Relaxed structures: HfSiC2

Biaxial strain was applied to HfSiC2 in the (0001) plane. Positive strain is tensile. Indices refer to the conventional cell of the ordered crystal (P63mc). The atoms and the rest of the lattice relaxed, so that the only stress is the imposed one.

HfSiC2 (P63mc), -0.75% biaxial strain in the (0001) plane, relaxed in PBEsol (Quantum ESPRESSO):
{"group": "P6_3mc", "cell": {"a": 3.319, "c": 10.792}, "sites": [["C", "2a", 0, 0, 0.0152], ["C", "2b", "1/3", "2/3", 0.736], ["Hf", "2a", 0, 0, 0.3086], ["Si", "2b", "1/3", "2/3", 0.5641]]}

HfSiC2 (P63mc), -1.5% biaxial strain in the (0001) plane, relaxed in PBEsol (Quantum ESPRESSO):
{"group": "P6_3mc", "cell": {"a": 3.294, "c": 10.864}, "sites": [["C", "2a", 0, 0, 0.015], ["C", "2b", "1/3", "2/3", 0.7352], ["Hf", "2a", 0, 0, 0.3097], ["Si", "2b", "1/3", "2/3", 0.5642]]}

HfSiC2 (P63mc), -2.25% biaxial strain in the (0001) plane, relaxed in PBEsol (Quantum ESPRESSO):
{"group": "P6_3mc", "cell": {"a": 3.269, "c": 10.934}, "sites": [["C", "2a", 0, 0, 0.0148], ["C", "2b", "1/3", "2/3", 0.7343], ["Hf", "2a", 0, 0, 0.3106], ["Si", "2b", "1/3", "2/3", 0.5642]]}

HfSiC2 (P63mc), -2.25% biaxial strain in the (0001) plane, other dimensions held, relaxed in PBEsol (Quantum ESPRESSO):
{"group": "P6_3mc", "cell": {"a": 3.269, "c": 10.718}, "sites": [["C", "2a", 0, 0, 0.0155], ["C", "2b", "1/3", "2/3", 0.7351], ["Hf", "2a", 0, 0, 0.3098], ["Si", "2b", "1/3", "2/3", 0.5636]]}
